Relaxed structures: AuAl2

In AuAl2, one Al atom in 16 was replaced by Ni or Pb. All runs used one cell of 24 atoms, in which the atoms and the lattice relaxed.

Ni substituting for Al in AuAl2 (Fm-3m), 1 in 16, relaxed in r2SCAN (our DFT code):
{"group": "F-43m", "cell": {"a": 11.988}, "sites": [["Al", "4b", 0, 0, 0.5], ["Al", "4c", 0.25, 0.25, 0.25], ["Al", "4d", 0.25, 0.25, 0.75], ["Al", "24f", 0, 0, 0.2442], ["Al", "24g", 0.0009, 0.25, 0.75], ["Au", "16e", 0.1247, 0.1247, 0.6247], ["Au", "16e", 0.1263, 0.1263, 0.1263], ["Ni", "4a", 0, 0, 0]]}

Ni substituting for Al in AuAl2 (Fm-3m), 1 in 16, relaxed in PBEsol (our DFT code):
{"group": "F-43m", "cell": {"a": 11.97}, "sites": [["Al", "4b", 0, 0, 0.5], ["Al", "4c", 0.25, 0.25, 0.25], ["Al", "4d", 0.25, 0.25, 0.75], ["Al", "24f", 0, 0, 0.2433], ["Al", "24g", 0.0009, 0.25, 0.75], ["Au", "16e", 0.1246, 0.1246, 0.6246], ["Au", "16e", 0.1264, 0.1264, 0.1264], ["Ni", "4a", 0, 0, 0]]}

Ni substituting for Al in AuAl2 (Fm-3m), 1 in 16, relaxed in vdW-DF3-opt2 (Quantum ESPRESSO):
{"group": "F-43m", "cell": {"a": 12.052}, "sites": [["Al", "4b", 0, 0, 0.5], ["Al", "4c", 0.25, 0.25, 0.25], ["Al", "4d", 0.25, 0.25, 0.75], ["Al", "24f", 0, 0, 0.243], ["Al", "24g", 0.001, 0.25, 0.75], ["Au", "16e", 0.1246, 0.1246, 0.6246], ["Au", "16e", 0.1266, 0.1266, 0.1266], ["Ni", "4a", 0, 0, 0]]}

Pb substituting for Al in AuAl2 (Fm-3m), 1 in 16, relaxed in r2SCAN (our DFT code):
{"group": "F-43m", "cell": {"a": 12.143}, "sites": [["Al", "4b", 0, 0, 0.5], ["Al", "4c", 0.25, 0.25, 0.25], ["Al", "4d", 0.25, 0.25, 0.75], ["Al", "24f", 0, 0, 0.2559], ["Al", "24g", 0.0017, 0.25, 0.75], ["Au", "16e", 0.1255, 0.1255, 0.6255], ["Au", "16e", 0.1311, 0.1311, 0.1311], ["Pb", "4a", 0, 0, 0]]}

Pb substituting for Al in AuAl2 (Fm-3m), 1 in 16, relaxed in PBEsol (our DFT code):
{"group": "F-43m", "cell": {"a": 12.126}, "sites": [["Al", "4b", 0, 0, 0.5], ["Al", "4c", 0.25, 0.25, 0.25], ["Al", "4d", 0.25, 0.25, 0.75], ["Al", "24f", 0, 0, 0.2555], ["Al", "24g", 0.0016, 0.25, 0.75], ["Au", "16e", 0.1255, 0.1255, 0.6255], ["Au", "16e", 0.131, 0.131, 0.131], ["Pb", "4a", 0, 0, 0]]}

Pb substituting for Al in AuAl2 (Fm-3m), 1 in 16, relaxed in vdW-DF3-opt2 (Quantum ESPRESSO):
{"group": "F-43m", "cell": {"a": 12.211}, "sites": [["Al", "4b", 0, 0, 0.5], ["Al", "4c", 0.25, 0.25, 0.25], ["Al", "4d", 0.25, 0.25, 0.75], ["Al", "24f", 0, 0, 0.2553], ["Al", "24g", 0.0018, 0.25, 0.75], ["Au", "16e", 0.1255, 0.1255, 0.6255], ["Au", "16e", 0.1312, 0.1312, 0.1312], ["Pb", "4a", 0, 0, 0]]}
